Relaxed structures: TiVAl2

The outermost plane of Al on both faces of a (100) film of TiVAl2 was replaced by Ga, In or Tl. The film has 16 atoms in its cell. They relaxed, at the in-plane lattice that an earlier step gave it.

A (100) film of TiVAl2, about 8 Å thick ({110} on the underlying tetragonal axes), relaxed in PBEsol:
16
Lattice="7.9704 0 0 0 3.8526 0 0 0 18.779" pbc="T T F"
Al 1.91 0 6.469
Al 6.06 0 6.469
Ti 3.985 1.926 6.576
V 0 1.926 6.682
V 3.985 0 8.395
Al 1.986 1.926 8.398
Al 5.985 1.926 8.398
Ti 0 0 8.492
Ti 3.985 1.926 10.287
Al 1.999 0 10.381
Al 5.971 0 10.381
V 0 1.926 10.384
V 3.985 0 12.097
Ti 0 0 12.203
Al 2.075 1.926 12.31
Al 5.896 1.926 12.31

A (100) film of TiVAl2, about 8 Å thick ({110} on the underlying tetragonal axes), with Ga for the outermost Al, relaxed in PBEsol:
16
Lattice="7.9704 0 0 0 3.8526 0 0 0 18.8425" pbc="T T F"
Ga 1.93 0 6.541
Ga 6.041 0 6.541
Ti 3.985 1.926 6.602
V 0 1.926 6.703
V 3.985 0 8.448
Al 1.989 1.926 8.434
Al 5.981 1.926 8.434
Ti 0 0 8.517
Ti 3.985 1.926 10.326
Al 1.996 0 10.408
Al 5.974 0 10.408
V 0 1.926 10.395
V 3.985 0 12.139
Ti 0 0 12.24
Ga 2.055 1.926 12.302
Ga 5.915 1.926 12.302

A (100) film of TiVAl2, about 8 Å thick ({110} on the underlying tetragonal axes), with In for the outermost Al, spin-polarized, relaxed in PBEsol:
16
Lattice="7.9704 0 0 0 3.8526 0 0 0 18.8425" pbc="T T F"
In 1.929 0 6.243
In 6.041 0 6.243
Ti 3.985 1.926 6.599
V 0 1.926 6.683
Al 1.99 1.926 8.442
Al 5.981 1.926 8.442
Ti 0 0 8.503
V 3.985 0 8.461
Ti 3.985 1.926 10.34
Al 1.995 0 10.4
Al 5.975 0 10.4
V 0 1.926 10.381
Ti 0 0 12.244
V 3.985 0 12.159
In 2.056 1.926 12.6
In 5.915 1.926 12.6

A (100) film of TiVAl2, about 8 Å thick ({110} on the underlying tetragonal axes), with Tl for the outermost Al, spin-polarized, relaxed in PBEsol:
16
Lattice="7.9704 0 0 0 3.8526 0 0 0 18.8425" pbc="T T F"
Tl 1.942 0 6.159
Tl 6.029 0 6.159
Ti 3.985 1.926 6.581
V 0 1.926 6.664
Al 1.995 1.926 8.446
Al 5.976 1.926 8.446
Ti 0 0 8.483
V 3.985 0 8.477
Al 1.991 0 10.396
Al 5.98 0 10.396
V 0 1.926 10.366
Ti 3.985 1.926 10.359
V 3.985 0 12.179
Ti 0 0 12.261
Tl 2.044 1.926 12.684
Tl 5.927 1.926 12.684
